Relaxed structures: Ti2HgBr4

In Ti2HgBr4, a fraction x of the Br atoms was replaced by I. Every composition used one cell of 7 atoms with 4 of these sites, and the atoms and the lattice relaxed.

Ti2HgBr4 (C2/m), relaxed in r2SCAN (our DFT code):
{"group": "C2/m", "cell": {"a": 19.46, "b": 3.423, "c": 6.2, "beta": 91.7}, "sites": [["Br", "4i", 0.1526, 0, 0.5804], ["Br", "4i", 0.1769, 0.5, 0.0812], ["Hg", "2a", 0, 0, 0], ["Ti", "4i", 0.2487, 0.5, 0.687]]}

Ti2HgBr4 (C2/m), relaxed in BEEF-vdW (VASP):
{"group": "C2/m", "cell": {"a": 20.863, "b": 3.474, "c": 6.264, "beta": 94.61}, "sites": [["Br", "4i", 0.1582, 0, 0.5658], ["Br", "4i", 0.181, 0.5, 0.0721], ["Hg", "2a", 0, 0, 0], ["Ti", "4i", 0.2489, 0.5, 0.6864]]}

Ti2HgBr4 (C2/m), relaxed in LDA (CP2K):
{"group": "C2/m", "cell": {"a": 17.983, "b": 3.322, "c": 6.034, "beta": 90.93}, "sites": [["Br", "4i", 0.1458, 0, 0.4124], ["Br", "4i", 0.1716, 0.5, 0.9136], ["Hg", "2a", 0, 0, 0], ["Ti", "4i", 0.2477, 0.5, 0.3083]]}

Ti2HgIBr3 (Cm), relaxed in PBEsol (our DFT code):
{"group": "Cm", "cell": {"a": 18.812, "b": 3.435, "c": 6.161, "beta": 93.61}, "sites": [["Br", "2a", 0.1787, 0.5, 0.0653], ["Br", "2a", 0.3268, 0, 0.926], ["Br", "2a", 0.3498, 0.5, 0.4305], ["Hg", "2a", 0.0027, 0, 0.0248], ["I", "2a", 0.1402, 0, 0.5593], ["Ti", "2a", 0.2489, 0.5, 0.6884], ["Ti", "2a", 0.2529, 0, 0.3057]]}

Ti2HgI2Br2 (C2/m), relaxed in PBEsol (our DFT code):
{"group": "C2/m", "cell": {"a": 18.584, "b": 3.512, "c": 6.223, "beta": 95.79}, "sites": [["Br", "4i", 0.1763, 0.5, 0.0624], ["Hg", "2a", 0, 0, 0], ["I", "4i", 0.1388, 0, 0.552], ["Ti", "4i", 0.2479, 0.5, 0.6925]]}

Ti2HgI2Br2 (C2/m), relaxed in BEEF-vdW (VASP) (doubtful: it relaxed to a cell whose proportions differ from the given one's by over 8%):
{"group": "C2/m", "cell": {"a": 20.87, "b": 3.637, "c": 6.435, "beta": 96.2}, "sites": [["Br", "4i", 0.1834, 0.5, 0.0698], ["Hg", "2a", 0, 0, 0], ["I", "4i", 0.1499, 0, 0.558], ["Ti", "4i", 0.249, 0.5, 0.6876]]}

Ti2HgI2Br2 (C2/m), relaxed in LDA (CP2K):
{"group": "C2/m", "cell": {"a": 17.595, "b": 3.498, "c": 6.16, "beta": 96.37}, "sites": [["Br", "4i", 0.1731, 0.5, 0.06], ["Hg", "2a", 0, 0, 0], ["I", "4i", 0.132, 0, 0.5475], ["Ti", "4i", 0.2474, 0.5, 0.6927]]}

Ti2HgI3Br (Cm), relaxed in PBEsol (our DFT code):
{"group": "Cm", "cell": {"a": 18.885, "b": 3.581, "c": 6.386, "beta": 94.25}, "sites": [["Br", "2a", 0.1773, 0.5, 0.0694], ["Hg", "2a", 0.0054, 0, 0.0132], ["I", "2a", 0.1384, 0, 0.5599], ["I", "2a", 0.3289, 0, 0.9306], ["I", "2a", 0.3555, 0.5, 0.4358], ["Ti", "2a", 0.2451, 0.5, 0.6835], ["Ti", "2a", 0.2495, 0, 0.3075]]}

Ti2HgI4 (C2/m), relaxed in PBEsol (our DFT code):
{"group": "C2/m", "cell": {"a": 19.181, "b": 3.643, "c": 6.524, "beta": 90.41}, "sites": [["Hg", "2a", 0, 0, 0], ["I", "4i", 0.1441, 0, 0.4124], ["I", "4i", 0.172, 0.5, 0.9126], ["Ti", "4i", 0.2475, 0.5, 0.3154]]}
